Relaxed structures: TaV5Rh2

Biaxial strain was applied to TaV5Rh2 in the (001) plane. Positive strain is tensile. The atoms and the rest of the lattice relaxed, so that the only stress is the imposed one.

TaV5Rh2 (P-4m2), relaxed in BEEF-vdW (VASP):
{"group": "P-4m2", "cell": {"a": 4.834, "c": 4.911}, "sites": [["Rh", "2g", 0, 0.5, 0.7453], ["Ta", "1a", 0, 0, 0], ["V", "1d", 0, 0, 0.5], ["V", "4k", 0.2509, 0.5, 0.2535]]}

TaV5Rh2 (P-4m2), relaxed in SCAN (VASP):
{"group": "P-4m2", "cell": {"a": 4.784, "c": 4.833}, "sites": [["Rh", "2g", 0, 0.5, 0.7445], ["Ta", "1a", 0, 0, 0], ["V", "1d", 0, 0, 0.5], ["V", "4k", 0.2504, 0.5, 0.2509]]}

TaV5Rh2 (P-4m2), -2% biaxial strain in the (001) plane, relaxed in r2SCAN (VASP):
{"group": "P-4m2", "cell": {"a": 4.711, "c": 4.934}, "sites": [["Rh", "2g", 0, 0.5, 0.7443], ["Ta", "1a", 0, 0, 0], ["V", "1d", 0, 0, 0.5], ["V", "4k", 0.2499, 0.5, 0.2543]]}

TaV5Rh2 (P-4m2), -2% biaxial strain in the (001) plane, relaxed in PBEsol (VASP):
{"group": "P-4m2", "cell": {"a": 4.677, "c": 4.908}, "sites": [["Rh", "2g", 0, 0.5, 0.7444], ["Ta", "1a", 0, 0, 0], ["V", "1d", 0, 0, 0.5], ["V", "4k", 0.2495, 0.5, 0.2545]]}

TaV5Rh2 (P-4m2), -2% biaxial strain in the (001) plane, relaxed in BEEF-vdW (VASP):
{"group": "P-4m2", "cell": {"a": 4.738, "c": 4.973}, "sites": [["Rh", "2g", 0, 0.5, 0.7444], ["Ta", "1a", 0, 0, 0], ["V", "1d", 0, 0, 0.5], ["V", "4k", 0.2493, 0.5, 0.2544]]}

TaV5Rh2 (P-4m2), -1% biaxial strain in the (001) plane, relaxed in r2SCAN (VASP):
{"group": "P-4m2", "cell": {"a": 4.759, "c": 4.902}, "sites": [["Rh", "2g", 0, 0.5, 0.7447], ["Ta", "1a", 0, 0, 0], ["V", "1d", 0, 0, 0.5], ["V", "4k", 0.2506, 0.5, 0.2538]]}

TaV5Rh2 (P-4m2), -1% biaxial strain in the (001) plane, relaxed in PBEsol (VASP):
{"group": "P-4m2", "cell": {"a": 4.725, "c": 4.874}, "sites": [["Rh", "2g", 0, 0.5, 0.7449], ["Ta", "1a", 0, 0, 0], ["V", "1d", 0, 0, 0.5], ["V", "4k", 0.2504, 0.5, 0.254]]}

TaV5Rh2 (P-4m2), -1% biaxial strain in the (001) plane, relaxed in BEEF-vdW (VASP):
{"group": "P-4m2", "cell": {"a": 4.786, "c": 4.941}, "sites": [["Rh", "2g", 0, 0.5, 0.7448], ["Ta", "1a", 0, 0, 0], ["V", "1d", 0, 0, 0.5], ["V", "4k", 0.2501, 0.5, 0.2539]]}

TaV5Rh2 (P-4m2), +1% biaxial strain in the (001) plane, relaxed in r2SCAN (VASP):
{"group": "P-4m2", "cell": {"a": 4.855, "c": 4.844}, "sites": [["Rh", "2g", 0, 0.5, 0.7458], ["Ta", "1a", 0, 0, 0], ["V", "1d", 0, 0, 0.5], ["V", "4k", 0.2519, 0.5, 0.2532]]}

TaV5Rh2 (P-4m2), +1% biaxial strain in the (001) plane, relaxed in PBEsol (VASP):
{"group": "P-4m2", "cell": {"a": 4.82, "c": 4.814}, "sites": [["Rh", "2g", 0, 0.5, 0.746], ["Ta", "1a", 0, 0, 0], ["V", "1d", 0, 0, 0.5], ["V", "4k", 0.2519, 0.5, 0.2534]]}

TaV5Rh2 (P-4m2), +1% biaxial strain in the (001) plane, relaxed in BEEF-vdW (VASP):
{"group": "P-4m2", "cell": {"a": 4.883, "c": 4.883}, "sites": [["Rh", "2g", 0, 0.5, 0.7458], ["Ta", "1a", 0, 0, 0], ["V", "1d", 0, 0, 0.5], ["V", "4k", 0.2516, 0.5, 0.2532]]}

TaV5Rh2 (P-4m2), +2% biaxial strain in the (001) plane, relaxed in r2SCAN (VASP):
{"group": "P-4m2", "cell": {"a": 4.903, "c": 4.817}, "sites": [["Rh", "2g", 0, 0.5, 0.7464], ["Ta", "1a", 0, 0, 0], ["V", "1d", 0, 0, 0.5], ["V", "4k", 0.2526, 0.5, 0.2531]]}

TaV5Rh2 (P-4m2), +2% biaxial strain in the (001) plane, relaxed in PBEsol (VASP):
{"group": "P-4m2", "cell": {"a": 4.868, "c": 4.786}, "sites": [["Rh", "2g", 0, 0.5, 0.7466], ["Ta", "1a", 0, 0, 0], ["V", "1d", 0, 0, 0.5], ["V", "4k", 0.2526, 0.5, 0.2532]]}

TaV5Rh2 (P-4m2), +2% biaxial strain in the (001) plane, relaxed in BEEF-vdW (VASP):
{"group": "P-4m2", "cell": {"a": 4.931, "c": 4.856}, "sites": [["Rh", "2g", 0, 0.5, 0.7463], ["Ta", "1a", 0, 0, 0], ["V", "1d", 0, 0, 0.5], ["V", "4k", 0.2523, 0.5, 0.2529]]}

TaV5Rh2 (P-4m2), +2% biaxial strain in the (001) plane, relaxed in SCAN (VASP):
{"group": "P-4m2", "cell": {"a": 4.88, "c": 4.781}, "sites": [["Rh", "2g", 0, 0.5, 0.7461], ["Ta", "1a", 0, 0, 0], ["V", "1d", 0, 0, 0.5], ["V", "4k", 0.2512, 0.5, 0.2511]]}

TaV5Rh2 (P-4m2), +2% biaxial strain in the (001) plane, other dimensions held, relaxed in r2SCAN (VASP):
{"group": "P-4m2", "cell": {"a": 4.903, "c": 4.872}, "sites": [["Rh", "2g", 0, 0.5, 0.7462], ["Ta", "1a", 0, 0, 0], ["V", "1d", 0, 0, 0.5], ["V", "4k", 0.252, 0.5, 0.2533]]}

TaV5Rh2 (P-4m2), +2% biaxial strain in the (001) plane, other dimensions held, relaxed in PBEsol (VASP):
{"group": "P-4m2", "cell": {"a": 4.868, "c": 4.843}, "sites": [["Rh", "2g", 0, 0.5, 0.7465], ["Ta", "1a", 0, 0, 0], ["V", "1d", 0, 0, 0.5], ["V", "4k", 0.252, 0.5, 0.2536]]}

TaV5Rh2 (P-4m2), +2% biaxial strain in the (001) plane, other dimensions held, relaxed in BEEF-vdW (VASP):
{"group": "P-4m2", "cell": {"a": 4.931, "c": 4.911}, "sites": [["Rh", "2g", 0, 0.5, 0.7463], ["Ta", "1a", 0, 0, 0], ["V", "1d", 0, 0, 0.5], ["V", "4k", 0.2516, 0.5, 0.2533]]}
